Relaxed structures: Ta2O5

In strained Ta2O5, one Ta atom in 12 was replaced by Ti or Ge. All runs used one cell of 42 atoms, in which the atoms and the lattice normal to the strained plane relaxed.

Ti substituting for Ta in Ta2O5 (Cmmm), under +0.8% of biaxial strain in the (001) plane, 1 in 12, relaxed in PBEsol:
42
Lattice="3.8707 0 7.6979 -5.8053 -6.5559 -0.0004 5.8053 -6.5559 0.0004" pbc="T T T"
Ta -2.887 -7.875 0.002
O -0.968 -7.471 0
O 2.915 -7.393 0.003
O 0.968 -5.713 0.002
O 4.838 -5.674 0
Ta 2.887 -5.169 0.028
Ti -0.968 -5.139 0
O -0.968 -3.276 0
O 2.878 -3.261 0.005
Ta -0.968 -1.383 0
O 0.956 -11.794 1.925
O -2.926 -7.884 1.932
O 0.992 -7.879 1.93
O 4.838 -7.844 1.931
O -0.963 -5.262 1.886
O 2.909 -5.238 1.953
Ta 0.968 -11.762 3.849
O 0.968 -9.842 3.849
Ta 0.968 -7.936 3.849
Ta 4.839 -7.935 3.846
O -0.968 -7.415 3.828
O 6.773 -7.411 3.849
O -2.901 -5.713 3.829
O 0.968 -5.715 3.849
Ta -0.968 -5.206 3.787
O -0.969 -3.287 3.82
O 2.904 -7.415 3.87
O 4.837 -5.713 3.868
Ta 2.903 -5.206 3.911
O 2.904 -3.287 3.878
Ta 2.902 -1.379 3.852
O -0.974 -5.238 5.745
O 0.944 -7.879 5.768
O 4.862 -7.884 5.766
O 2.899 -5.262 5.812
O 6.784 -5.238 5.773
O 2.903 -1.288 5.767
Ta 4.854 -11.725 7.67
O 4.863 -9.817 7.693
Ta 4.823 -7.875 7.696
O -0.98 -7.393 7.694
O 0.968 -5.713 7.696

Ge substituting for Ta in Ta2O5 (Cmmm), under +0.8% of biaxial strain in the (001) plane, 1 in 12, relaxed in PBEsol:
42
Lattice="3.8701 0 7.6633 -5.8053 -6.5559 0.0001 5.8053 -6.5559 -0.0001" pbc="T T T"
O -2.883 -9.814 0.016
Ta -2.898 -7.87 0.006
O 2.905 -7.401 0.008
O -0.968 -7.347 0
O 0.966 -5.693 0.009
O 4.838 -5.67 0
Ge -0.968 -5.21 0
Ta 2.9 -5.164 0.048
O -0.968 -3.31 0
Ta -0.968 -1.454 0
O -0.963 -5.246 1.823
O 0.948 -11.793 1.906
O -2.914 -7.896 1.927
O 0.981 -7.899 1.918
O 4.836 -7.815 1.915
O 2.917 -5.225 1.981
Ta -0.969 -5.213 3.726
Ta 0.968 -11.766 3.832
O 0.968 -9.848 3.832
Ta 0.968 -7.942 3.832
Ta 4.839 -7.942 3.819
O -0.968 -7.414 3.807
O 6.773 -7.417 3.832
O -2.901 -5.713 3.79
O 0.968 -5.721 3.832
O -0.966 -3.29 3.773
Ta 2.902 -1.386 3.844
O 2.903 -7.414 3.856
O 4.836 -5.713 3.873
Ta 2.904 -5.213 3.937
O 2.901 -3.29 3.891
O 0.954 -7.899 5.745
O 4.849 -7.896 5.736
O -0.982 -5.225 5.682
O 2.904 -1.259 5.749
O 2.898 -5.246 5.84
O 6.792 -5.237 5.757
Ta 4.84 -11.72 7.616
O 4.818 -9.814 7.647
Ta 4.833 -7.87 7.657
O -0.97 -7.401 7.655
O 0.969 -5.693 7.654
